Relaxed structures: Ag3NO3Se

In Ag3NO3Se, every Ag atom was replaced by Na, Cu or Au. Each began in the structure of Ag3NO3Se, and the atoms and the lattice relaxed within its symmetry.

Ag3NO3Se (R3c), relaxed in PBEsol (VASP):
{"group": "R3c", "cell": {"a": 8.365, "c": 11.619}, "sites": [["Ag", "18b", 0.0627, 0.2597, 0.0031], ["N", "6a", 0, 0, 0.0687], ["O", "18b", 0.0697, 0.213, 0.2749], ["Se", "6a", 0, 0, 0.2198]]}

Na3NO3Se (R3c), relaxed in r2SCAN (VASP):
{"group": "R3c", "cell": {"a": 8.176, "c": 11.59}, "sites": [["N", "6a", 0, 0, 0.0826], ["Na", "18b", 0.0135, 0.2687, 0.9814], ["O", "18b", 0.0083, 0.1919, 0.7899], ["Se", "6a", 0, 0, 0.2263]]}

Cu3NO3Se (R3c), relaxed in r2SCAN (VASP):
{"group": "R3c", "cell": {"a": 7.959, "c": 11.292}, "sites": [["Cu", "18b", 0.0809, 0.2468, 0.0005], ["N", "6a", 0, 0, 0.0629], ["O", "18b", 0.0301, 0.209, 0.2791], ["Se", "6a", 0, 0, 0.221]]}

Au3NO3Se (R3c), relaxed in r2SCAN (VASP):
{"group": "R3c", "cell": {"a": 8.374, "c": 12.482}, "sites": [["Au", "18b", 0.0783, 0.4965, 0.6762], ["N", "6a", 0, 0, 0.0734], ["O", "18b", 0.0283, 0.2003, 0.2665], ["Se", "6a", 0, 0, 0.2212]]}

Na3NO3Se (R3c), held on the lattice of Ag3NO3Se, relaxed in PBEsol (VASP):
{"group": "R3c", "cell": {"a": 8.365, "c": 11.619}, "sites": [["N", "6a", 0, 0, 0.0822], ["Na", "18b", 0.0075, 0.2604, 0.9824], ["O", "18b", 0.1525, 0.4758, 0.4555], ["Se", "6a", 0, 0, 0.2266]]}

Na3NO3Se (R3c), held on the lattice of Ag3NO3Se, relaxed in r2SCAN (VASP):
{"group": "R3c", "cell": {"a": 8.456, "c": 11.561}, "sites": [["N", "6a", 0, 0, 0.0819], ["Na", "18b", 0.0091, 0.2626, 0.9829], ["O", "18b", 0.1565, 0.4776, 0.4552], ["Se", "6a", 0, 0, 0.2264]]}
